Relaxed structures: NiMoO4

In NiMoO4, one Mo atom in 4 (site 2 of 2) was replaced by Se, Re or Ir. All runs used one cell of 24 atoms, in which the atoms and the lattice relaxed.

Se substituting for Mo (site 2 of 2) in NiMoO4 (C2/m), 1 in 4, spin-polarized, relaxed in r2SCAN:
24
Lattice="4.9859 -4.5605 0.441 4.9859 4.5605 0.441 -2.5895 0 6.4283" pbc="T T T"
O 1.383 0 0.308
O 6.207 -1.439 0.737
O 6.207 1.439 0.737
Mo 7.012 0 1.269
O 4.687 -3.192 2.405
Ni 1.139 0 2.45
O 4.687 3.192 2.405
O 2.564 -1.317 2.821
O 2.564 1.317 2.821
O 7.043 0 3.028
Mo 3.72 -2.302 3.665
Mo 3.72 2.302 3.665
O 0.21 0 4.372
O 4.864 -1.317 4.517
O 4.864 1.317 4.517
O 2.719 -3.159 4.902
Ni 6.312 0 4.877
O 2.719 3.159 4.902
Se 0.377 0 6.021
O 1.024 -1.391 6.54
O 1.024 1.391 6.54
Ni 2.415 -2.941 6.852
Ni 2.415 2.941 6.852
O 6.121 0 6.951

Se substituting for Mo (site 2 of 2) in NiMoO4 (C2/m), 1 in 4, spin-polarized, relaxed in PBEsol:
24
Lattice="4.9509 -4.5128 0.4099 4.9509 4.5128 0.4099 -2.61 0 6.4128" pbc="T T T"
O 1.341 0 0.313
O 6.158 -1.438 0.699
O 6.158 1.438 0.699
Mo 6.97 0 1.235
O 4.658 -3.163 2.349
O 4.658 3.163 2.349
Ni 1.129 0 2.418
O 2.526 -1.304 2.782
O 2.526 1.304 2.782
O 6.994 0 3.003
Mo 3.678 -2.298 3.627
Mo 3.678 2.298 3.627
O 0.158 0 4.3
O 4.821 -1.305 4.478
O 4.821 1.305 4.478
Ni 6.239 0 4.822
O 2.658 -3.129 4.88
O 2.658 3.129 4.88
Se 0.343 0 5.975
O 0.968 -1.412 6.51
O 0.968 1.412 6.51
Ni 2.365 -2.915 6.805
Ni 2.365 2.915 6.805
O 6.054 0 6.875

Se substituting for Mo (site 2 of 2) in NiMoO4 (C2/m), 1 in 4, spin-polarized, relaxed in r2SCAN+rVV10:
24
Lattice="4.9694 -4.5366 0.4279 4.9694 4.5366 0.4279 -2.5964 0 6.4122" pbc="T T T"
O 1.376 0 0.301
O 6.189 -1.437 0.722
O 6.189 1.437 0.722
Mo 6.993 0 1.255
O 4.67 -3.177 2.38
Ni 1.131 0 2.433
O 4.67 3.177 2.38
O 2.547 -1.314 2.794
O 2.547 1.314 2.794
O 7.03 0 3.016
Mo 3.699 -2.298 3.643
Mo 3.699 2.298 3.643
O 0.189 0 4.344
O 4.842 -1.314 4.499
O 4.842 1.314 4.499
O 2.695 -3.143 4.884
Ni 6.279 0 4.85
O 2.695 3.143 4.884
Se 0.358 0 5.995
O 1.003 -1.393 6.513
O 1.003 1.393 6.513
Ni 2.389 -2.926 6.823
Ni 2.389 2.926 6.823
O 6.088 0 6.914

Re substituting for Mo (site 2 of 2) in NiMoO4 (C2/m), 1 in 4, spin-polarized, relaxed in r2SCAN:
24
Lattice="4.7548 -4.3644 -0.0256 4.7548 4.3644 -0.0256 -3.1242 0 7.0256" pbc="T T T"
Ni 4.727 -2.745 -0.01
Ni 4.727 2.745 -0.01
O 1.252 0 0.449
O 6.008 -1.367 0.519
O 6.008 1.367 0.519
Mo 6.976 0 0.934
O 3.926 -3.034 1.813
O 3.926 3.034 1.813
Ni 0.728 0 2.412
O 6.767 0 2.85
O 1.951 -1.415 2.965
O 1.951 1.415 2.965
Mo 3.222 -2.464 3.475
Mo 3.222 2.464 3.475
O 4.461 -1.404 4.039
O 4.461 1.404 4.039
O -0.372 0 4.113
Ni 5.711 0 4.583
O 2.503 -3.072 5.183
O 2.503 3.072 5.183
Re -0.678 0 6.023
O 0.315 -1.382 6.389
O 0.315 1.382 6.389
O 5.137 0 6.557

Re substituting for Mo (site 2 of 2) in NiMoO4 (C2/m), 1 in 4, spin-polarized, relaxed in PBEsol:
24
Lattice="4.7182 -4.3237 -0.0523 4.7182 4.3237 -0.0523 -3.1396 0 7.0412" pbc="T T T"
Ni 4.689 -2.705 -0.039
Ni 4.689 2.705 -0.039
O 1.242 0 0.413
O 5.964 -1.371 0.477
O 5.964 1.371 0.477
Mo 6.945 0 0.888
O 3.895 -3.018 1.784
O 3.895 3.018 1.784
Ni 0.703 0 2.401
O 6.717 0 2.823
O 1.897 -1.386 2.931
O 1.897 1.386 2.931
Mo 3.162 -2.449 3.45
Mo 3.162 2.449 3.45
O 4.413 -1.39 4.017
O 4.413 1.39 4.017
O -0.394 0 4.152
Ni 5.631 0 4.544
O 2.448 -3.039 5.174
O 2.448 3.039 5.174
Re -0.709 0 6.029
O 0.274 -1.38 6.423
O 0.274 1.38 6.423
O 5.082 0 6.511

Re substituting for Mo (site 2 of 2) in NiMoO4 (C2/m), 1 in 4, spin-polarized, relaxed in r2SCAN+rVV10:
24
Lattice="4.7398 -4.347 -0.0294 4.7398 4.347 -0.0294 -3.12 0 7.0076" pbc="T T T"
Ni 4.714 -2.736 -0.015
Ni 4.714 2.736 -0.015
O 5.988 -1.368 0.513
O 1.25 0 0.454
O 5.988 1.368 0.513
Mo 6.956 0 0.923
O 3.909 -3.021 1.798
O 3.909 3.021 1.798
Ni 0.719 0 2.403
O 6.743 0 2.84
O 1.933 -1.409 2.954
O 1.933 1.409 2.954
Mo 3.207 -2.455 3.463
Mo 3.207 2.455 3.463
O 4.45 -1.397 4.024
O 4.45 1.397 4.024
O -0.374 0 4.099
Ni 5.692 0 4.567
O 2.493 -3.057 5.171
O 2.493 3.057 5.171
Re -0.678 0 6.01
O 0.313 -1.384 6.37
O 0.313 1.384 6.37
O 5.114 0 6.526

Ir substituting for Mo (site 2 of 2) in NiMoO4 (C2/m), 1 in 4, spin-polarized, relaxed in PBEsol (doubtful):
24
Lattice="4.7279 -4.2789 -0.0329 4.7279 4.2789 -0.0329 -3.1175 0 7.0217" pbc="T T T"
Ni 4.696 -2.608 -0.026
Ni 4.696 2.608 -0.026
O 5.974 -1.352 0.521
O 1.154 0 0.491
O 5.974 1.352 0.521
Mo 6.981 0 0.914
O 3.936 -2.974 1.787
O 3.936 2.974 1.787
Ni 0.739 0 2.397
O 1.945 -1.373 2.943
O 6.763 0 2.861
O 1.945 1.373 2.943
Mo 3.221 -2.427 3.464
Mo 3.221 2.427 3.464
O 4.464 -1.365 4.024
O 4.464 1.365 4.024
O -0.359 0 4.05
Ni 5.69 0 4.574
O 2.478 -2.997 5.2
O 2.478 2.997 5.2
Ir -0.75 0 5.998
O 0.218 -1.482 6.414
O 0.218 1.482 6.414
O 5.095 0 6.509

Ir substituting for Mo (site 2 of 2) in NiMoO4 (C2/m), 1 in 4, spin-polarized, relaxed in r2SCAN+rVV10:
24
Lattice="4.763 -4.3065 -0.0435 4.763 4.3065 -0.0435 -3.156 0 7.0576" pbc="T T T"
O 6.023 -1.366 0.503
O 1.161 0 0.498
O 6.023 1.366 0.503
Mo 6.989 0 0.902
O 3.927 -2.983 1.789
O 3.927 2.983 1.789
Ni 0.742 0 2.414
O 6.777 0 2.829
O 1.967 -1.4 2.974
O 1.967 1.4 2.974
Mo 3.251 -2.445 3.462
Mo 3.251 2.445 3.462
O 4.494 -1.394 4.026
O 4.494 1.394 4.026
O -0.387 0 4.058
Ni 5.724 0 4.57
O 2.496 -3.007 5.197
O 2.496 3.007 5.197
Ir -0.811 0 6
O 0.284 -1.357 6.489
O 5.088 0 6.53
O 0.284 1.357 6.489
Ni 1.56 -2.699 7.012
Ni 1.56 2.699 7.012
